Relaxed structures: GeSi15

One point defect at a time was put into GeSi15: Si vacancy (site 3 of 8); Si vacancy (site 4 of 8); Si vacancy (site 7 of 8). The perfect cell has 32 atoms. Its lattice was held, and the atoms relaxed.

A neutral Si vacancy (site 4 of 8) in GeSi15 (Amm2), 32-atom cell, relaxed in r2SCAN (VASP):
31
Lattice="0 0 -7.7112 0 -7.7169 0 -10.8949 0 0" pbc="T T T"
Si -6.755 -5.755 -7.673
Si -8.149 -3.858 -7.696
Si -6.755 -1.962 -7.673
Ge -8.166 0 -7.687
Si -5.36 -5.78 -5.773
Si -0.021 -5.767 -5.785
Si -9.527 -3.858 -5.785
Si -5.36 -1.937 -5.773
Si -0.021 -1.95 -5.785
Si -9.577 0 -5.756
Si -4.045 0 -5.803
Si -6.779 -5.786 -3.881
Si -1.386 -5.721 -3.862
Si -8.151 -3.858 -3.867
Si -2.833 -3.858 -3.886
Si -1.386 -1.996 -3.862
Si -6.779 -1.931 -3.881
Si -8.169 0 -3.873
Ge -2.698 0 -3.84
Si -9.556 0 -1.955
Si -5.464 -5.793 -1.924
Si -0.006 -5.76 -1.932
Si -9.504 -3.858 -1.924
Si -4.132 -3.858 -1.936
Si -0.006 -1.957 -1.932
Si -5.464 -1.923 -1.924
Si -4.104 0 -1.904
Si -1.394 -5.757 -0.002
Si -2.802 -3.858 -0.01
Si -1.394 -1.96 -0.002
Si -2.706 0 -0.013

A neutral Si vacancy (site 4 of 8) in GeSi15 (Amm2), 32-atom cell, relaxed in PBEsol (GPAW):
31
Lattice="0 0 -7.7146 0 -7.7222 0 -10.8956 0 0" pbc="T T T"
Si -6.728 -5.744 -7.654
Si -1.413 -5.746 -7.709
Si -8.144 -3.861 -7.697
Si -6.728 -1.978 -7.654
Si -1.413 -1.976 -7.709
Ge -8.147 0 -7.678
Si -2.87 -3.861 -7.643
Si -0.025 -5.769 -5.789
Si -5.279 -5.692 -5.765
Si -9.526 -3.861 -5.787
Si -5.279 -2.03 -5.765
Si -0.025 -1.953 -5.789
Si -9.58 0 -5.753
Si -4.066 0 -5.806
Si -2.935 -3.861 -4.005
Si -6.759 -5.779 -3.893
Si -1.413 -5.697 -3.88
Si -8.147 -3.861 -3.867
Si -1.413 -2.025 -3.88
Si -6.759 -1.943 -3.893
Si -8.151 0 -3.883
Ge -2.697 0 -3.847
Si -9.561 0 -1.959
Si -5.46 -5.789 -1.921
Si -0.027 -5.75 -1.939
Si -9.504 -3.861 -1.922
Si -4.109 -3.861 -1.943
Si -0.027 -1.972 -1.939
Si -5.46 -1.933 -1.921
Si -4.106 0 -1.901
Si -2.707 0 -0.007

A neutral Si vacancy (site 7 of 8) in GeSi15 (Amm2), 32-atom cell, relaxed in r2SCAN (VASP):
{"group": "Pmm2", "cell": {"a": 7.711, "b": 7.717, "c": 10.895}, "sites": [["Ge", "1a", 0, 0, 0.7528], ["Ge", "1c", 0.5, 0, 0.2521], ["Si", "1a", 0, 0, 0.2484], ["Si", "1b", 0, 0.5, 0.2494], ["Si", "1c", 0.5, 0, 0.7496], ["Si", "1d", 0.5, 0.5, 0.2507], ["Si", "1d", 0.5, 0.5, 0.7446], ["Si", "2e", 0.2429, 0, 0.3791], ["Si", "2e", 0.2542, 0, 0.8774], ["Si", "2f", 0.2492, 0.5, 0.3754], ["Si", "2f", 0.2498, 0.5, 0.866], ["Si", "2g", 0, 0.2514, 0.1231], ["Si", "2g", 0, 0.2631, 0.6342], ["Si", "2h", 0.5, 0.2486, 0.623], ["Si", "2h", 0.5, 0.2552, 0.1229], ["Si", "4i", 0.2451, 0.2529, 0.5036], ["Si", "4i", 0.2496, 0.2544, 0.9965]]}

A neutral Si vacancy (site 7 of 8) in GeSi15 (Amm2), 32-atom cell, relaxed in PBEsol (GPAW):
{"group": "Pmm2", "cell": {"a": 7.715, "b": 7.722, "c": 10.896}, "sites": [["Ge", "1a", 0, 0, 0.7502], ["Ge", "1c", 0.5, 0, 0.2517], ["Si", "1a", 0, 0, 0.2482], ["Si", "1b", 0, 0.5, 0.2496], ["Si", "1c", 0.5, 0, 0.7496], ["Si", "1d", 0.5, 0.5, 0.2511], ["Si", "1d", 0.5, 0.5, 0.7462], ["Si", "2e", 0.2409, 0, 0.3809], ["Si", "2e", 0.2535, 0, 0.8773], ["Si", "2f", 0.237, 0.5, 0.8582], ["Si", "2f", 0.2489, 0.5, 0.3761], ["Si", "2g", 0, 0.2516, 0.1227], ["Si", "2g", 0, 0.2765, 0.6425], ["Si", "2h", 0.5, 0.2493, 0.623], ["Si", "2h", 0.5, 0.2574, 0.1208], ["Si", "4i", 0.2423, 0.2542, 0.5059], ["Si", "4i", 0.2478, 0.2568, 0.9942]]}
